Relaxed structures: BaMgAu

In BaMgAu, every Au atom was replaced by Cu or Ag. Each began in the structure of BaMgAu, and the atoms and the lattice relaxed within its symmetry.

BaMgAu (P4/nmm), relaxed in r2SCAN (our DFT code):
{"group": "P4/nmm", "origin": 2, "cell": {"a": 4.484, "c": 9.116}, "sites": [["Au", "2c", 0.25, 0.25, 0.1848], ["Ba", "2c", 0.25, 0.25, 0.6707], ["Mg", "2a", 0.25, 0.75, 0]]}

BaMgAu (P4/nmm), relaxed in PBEsol (our DFT code):
{"group": "P4/nmm", "origin": 2, "cell": {"a": 4.473, "c": 8.627}, "sites": [["Au", "2c", 0.25, 0.25, 0.1975], ["Ba", "2c", 0.25, 0.25, 0.6618], ["Mg", "2a", 0.25, 0.75, 0]]}

BaMgAu (P4/nmm), relaxed in optB86b-vdW (VASP):
{"group": "P4/nmm", "origin": 2, "cell": {"a": 4.506, "c": 8.573}, "sites": [["Au", "2c", 0.25, 0.25, 0.1991], ["Ba", "2c", 0.25, 0.25, 0.6591], ["Mg", "2a", 0.25, 0.75, 0]]}

BaMgAu (P4/nmm), relaxed in r2SCAN+rVV10+SOC (our DFT code) (doubtful: it relaxed to a cell whose proportions differ from the given one's by over 8%):
{"group": "P4/nmm", "origin": 2, "cell": {"a": 4.525, "c": 8.442}, "sites": [["Au", "2c", 0.25, 0.25, 0.1964], ["Ba", "2c", 0.25, 0.25, 0.6597], ["Mg", "2a", 0.25, 0.75, 0]]}

BaMgAu (P4/nmm), relaxed in HSE06 (our DFT code):
{"group": "P4/nmm", "origin": 2, "cell": {"a": 4.472, "c": 9.641}, "sites": [["Au", "2c", 0.25, 0.25, 0.1758], ["Ba", "2c", 0.25, 0.25, 0.6783], ["Mg", "2a", 0.25, 0.75, 0]]}

BaMgAu (P4/nmm), relaxed in HISS (our DFT code) (doubtful: it relaxed to a cell whose proportions differ from the given one's by over 8%):
{"group": "P4/nmm", "origin": 2, "cell": {"a": 4.682, "c": 8.417}, "sites": [["Au", "2c", 0.25, 0.25, 0.1931], ["Ba", "2c", 0.25, 0.25, 0.663], ["Mg", "2a", 0.25, 0.75, 0]]}

BaMgAu (P4/nmm), relaxed in WC (SIESTA) (doubtful: it relaxed to a cell whose proportions differ from the given one's by over 8%):
{"group": "P4/nmm", "origin": 2, "cell": {"a": 4.526, "c": 8.241}, "sites": [["Au", "2c", 0.25, 0.25, 0.2061], ["Ba", "2c", 0.25, 0.25, 0.6557], ["Mg", "2a", 0.25, 0.75, 0]]}

BaMgCu (P4/nmm), relaxed in optB86b-vdW (VASP):
{"group": "P4/nmm", "origin": 2, "cell": {"a": 4.374, "c": 8.983}, "sites": [["Ba", "2c", 0.25, 0.25, 0.6683], ["Cu", "2c", 0.25, 0.25, 0.1869], ["Mg", "2a", 0.25, 0.75, 0]]}

BaMgCu (P4/nmm), relaxed in r2SCAN+rVV10+SOC (our DFT code):
{"group": "P4/nmm", "origin": 2, "cell": {"a": 4.351, "c": 9.277}, "sites": [["Ba", "2c", 0.25, 0.25, 0.6744], ["Cu", "2c", 0.25, 0.25, 0.1794], ["Mg", "2a", 0.25, 0.75, 0]]}

BaMgCu (P4/nmm), relaxed in HSE06 (our DFT code):
{"group": "P4/nmm", "origin": 2, "cell": {"a": 4.505, "c": 9.348}, "sites": [["Ba", "2c", 0.25, 0.25, 0.6802], ["Cu", "2c", 0.25, 0.25, 0.1728], ["Mg", "2a", 0.25, 0.75, 0]]}

BaMgCu (P4/nmm), relaxed in HISS (our DFT code):
{"group": "P4/nmm", "origin": 2, "cell": {"a": 4.518, "c": 9.392}, "sites": [["Ba", "2c", 0.25, 0.25, 0.6808], ["Cu", "2c", 0.25, 0.25, 0.1719], ["Mg", "2a", 0.25, 0.75, 0]]}

BaMgCu (P4/nmm), relaxed in WC (SIESTA) (doubtful: it relaxed to a cell whose proportions differ from the given one's by over 8%):
{"group": "P4/nmm", "origin": 2, "cell": {"a": 4.402, "c": 8.405}, "sites": [["Ba", "2c", 0.25, 0.25, 0.6614], ["Cu", "2c", 0.25, 0.25, 0.1947], ["Mg", "2a", 0.25, 0.75, 0]]}

BaMgAg (P4/nmm), relaxed in r2SCAN (our DFT code):
{"group": "P4/nmm", "origin": 2, "cell": {"a": 4.733, "c": 8.532}, "sites": [["Ag", "2c", 0.25, 0.25, 0.1942], ["Ba", "2c", 0.25, 0.25, 0.665], ["Mg", "2a", 0.25, 0.75, 0]]}

BaMgAg (P4/nmm), relaxed in PBEsol (our DFT code):
{"group": "P4/nmm", "origin": 2, "cell": {"a": 4.672, "c": 8.301}, "sites": [["Ag", "2c", 0.25, 0.25, 0.2], ["Ba", "2c", 0.25, 0.25, 0.6609], ["Mg", "2a", 0.25, 0.75, 0]]}

BaMgAg (P4/nmm), relaxed in optB86b-vdW (VASP):
{"group": "P4/nmm", "origin": 2, "cell": {"a": 4.702, "c": 8.301}, "sites": [["Ag", "2c", 0.25, 0.25, 0.2015], ["Ba", "2c", 0.25, 0.25, 0.6595], ["Mg", "2a", 0.25, 0.75, 0]]}

BaMgAg (P4/nmm), relaxed in r2SCAN+rVV10+SOC (our DFT code):
{"group": "P4/nmm", "origin": 2, "cell": {"a": 4.714, "c": 8.376}, "sites": [["Ag", "2c", 0.25, 0.25, 0.197], ["Ba", "2c", 0.25, 0.25, 0.6617], ["Mg", "2a", 0.25, 0.75, 0]]}

BaMgAg (P4/nmm), relaxed in HSE06 (our DFT code):
{"group": "P4/nmm", "origin": 2, "cell": {"a": 4.814, "c": 8.516}, "sites": [["Ag", "2c", 0.25, 0.25, 0.1933], ["Ba", "2c", 0.25, 0.25, 0.667], ["Mg", "2a", 0.25, 0.75, 0]]}

BaMgAg (P4/nmm), relaxed in HISS (our DFT code):
{"group": "P4/nmm", "origin": 2, "cell": {"a": 4.836, "c": 8.508}, "sites": [["Ag", "2c", 0.25, 0.25, 0.1935], ["Ba", "2c", 0.25, 0.25, 0.6667], ["Mg", "2a", 0.25, 0.75, 0]]}

BaMgAg (P4/nmm), relaxed in WC (SIESTA):
{"group": "P4/nmm", "origin": 2, "cell": {"a": 4.632, "c": 8.261}, "sites": [["Ag", "2c", 0.25, 0.25, 0.2005], ["Ba", "2c", 0.25, 0.25, 0.6593], ["Mg", "2a", 0.25, 0.75, 0]]}

BaMgCu (P4/nmm), held on the lattice of BaMgAu, relaxed in r2SCAN (our DFT code):
{"group": "P4/nmm", "origin": 2, "cell": {"a": 4.484, "c": 9.116}, "sites": [["Ba", "2c", 0.25, 0.25, 0.677], ["Cu", "2c", 0.25, 0.25, 0.1765], ["Mg", "2a", 0.25, 0.75, 0]]}

BaMgCu (P4/nmm), held on the lattice of BaMgAu, relaxed in PBEsol (our DFT code):
{"group": "P4/nmm", "origin": 2, "cell": {"a": 4.473, "c": 8.627}, "sites": [["Ba", "2c", 0.25, 0.25, 0.669], ["Cu", "2c", 0.25, 0.25, 0.1874], ["Mg", "2a", 0.25, 0.75, 0]]}

BaMgCu (P4/nmm), held on the lattice of BaMgAu, relaxed in optB86b-vdW (VASP):
{"group": "P4/nmm", "origin": 2, "cell": {"a": 4.506, "c": 8.573}, "sites": [["Ba", "2c", 0.25, 0.25, 0.666], ["Cu", "2c", 0.25, 0.25, 0.1903], ["Mg", "2a", 0.25, 0.75, 0]]}

BaMgCu (P4/nmm), held on the lattice of BaMgAu, relaxed in r2SCAN+rVV10+SOC (our DFT code) (doubtful: it relaxed to a cell whose proportions differ from the given one's by over 8%):
{"group": "P4/nmm", "origin": 2, "cell": {"a": 4.524, "c": 8.446}, "sites": [["Ba", "2c", 0.25, 0.25, 0.6654], ["Cu", "2c", 0.25, 0.25, 0.1881], ["Mg", "2a", 0.25, 0.75, 0]]}

BaMgCu (P4/nmm), held on the lattice of BaMgAu, relaxed in HSE06 (our DFT code):
{"group": "P4/nmm", "origin": 2, "cell": {"a": 4.473, "c": 9.642}, "sites": [["Ba", "2c", 0.25, 0.25, 0.6842], ["Cu", "2c", 0.25, 0.25, 0.1683], ["Mg", "2a", 0.25, 0.75, 0]]}

BaMgCu (P4/nmm), held on the lattice of BaMgAu, relaxed in HISS (our DFT code) (doubtful: it relaxed to a cell whose proportions differ from the given one's by over 8%):
{"group": "P4/nmm", "origin": 2, "cell": {"a": 4.68, "c": 8.425}, "sites": [["Ba", "2c", 0.25, 0.25, 0.6689], ["Cu", "2c", 0.25, 0.25, 0.1845], ["Mg", "2a", 0.25, 0.75, 0]]}

BaMgCu (P4/nmm), held on the lattice of BaMgAu, relaxed in WC (SIESTA) (doubtful: it relaxed to a cell whose proportions differ from the given one's by over 8%):
{"group": "P4/nmm", "origin": 2, "cell": {"a": 4.526, "c": 8.244}, "sites": [["Ba", "2c", 0.25, 0.25, 0.6632], ["Cu", "2c", 0.25, 0.25, 0.192], ["Mg", "2a", 0.25, 0.75, 0]]}
